LaY2Cu (P4/mmm)

The starting structure is a calculated one from the Alexandria database (agm003177528).

How was it computed?
Structure relaxed by r2SCAN in our DFT code. Relaxed separately: PBEsol (our DFT code).

Computing times, on virtual CPUs of a shared AMD EPYC server
Method | k-points | One run
r2SCAN (our DFT code) | 10×10×4 | 40 s on 1 CPU
PBEsol (our DFT code) | 10×10×4 | 21 s on 1 CPU
TM (VASP) | 10×10×4 | not given
SCAN (GPAW) | 10×10×4 | not given
HSE06 (our DFT code) | 8×8×3 | 53 s on 2 CPUs
One run is the wall time to compute the 4-atom cell from scratch, at fixed geometry with those k-points, plus any analysis of its bands, orbitals and charges, which differs between methods.

The plasma energy is the unscreened one, from the bands' slopes on the Fermi surface, which was sampled on a fine grid of its own, and not on the k-mesh. It is not the plasmon's energy, which is shifted by transitions between bands. Among metals that have been measured, Drude fits to optical data mostly come within 10% of such values for simple and noble metals. They are up to about 40% lower for transition metals and their compounds, and lower still for strongly correlated ones. The mean over directions is a root mean square, and can be far from the value in any one direction: here the values in the basal plane and along c differ by a factor of up to 1.6. The product ρλ of resistivity and mean free path follows from the Fermi surface alone, which was sampled on a fine grid of its own, and not on the k-mesh. It assumes one mean free path λ for all electrons, and gives neither ρ nor λ by itself. The smaller it is, the less resistivity a thin film's or wire's surfaces add. As a guide to real films it is rough: among metals that have been measured, fits to resistivity against thickness match it for some, and are larger for most, at times tenfold. The mean over directions is a harmonic one, and can be far from the value in any one direction: here the values in the basal plane and along c differ by a factor of up to 2.5.

What does the calculation predict?
Formation energy (eV/atom): r2SCAN gives −0.088, PBEsol gives −0.076
Volume per atom (Å³): r2SCAN gives 28.16, PBEsol gives 26.35
Drude plasma energy (mean over directions), in eV: r2SCAN gives 4.05, PBEsol gives 4.05
Resistivity times mean free path, ρλ (mean over directions), in 10⁻¹⁶ Ω m²: r2SCAN gives 12.3, PBEsol gives 11.5

It has no band gap in r2SCAN, and the states at the Fermi level are mainly Y d and La d. It has none in HSE06 either.

What is known of its stability?
At 0 K, PBEsol finds an imaginary vibration in a supercell of 128 atoms, which may only come from too few k-points, though PBEsol in the program VASP finds no imaginary vibration at the zone centre.

Where are the atoms?
The crystal is tetragonal (P4/mmm). Its primitive cell in extended XYZ format, in Å:
4
Lattice="3.4973 0 0 0 3.4973 0 0 0 9.2085" pbc="T T T"
Cu 0 0 4.604
Y 1.749 1.749 2.926
Y 1.749 1.749 6.283
La 0 0 0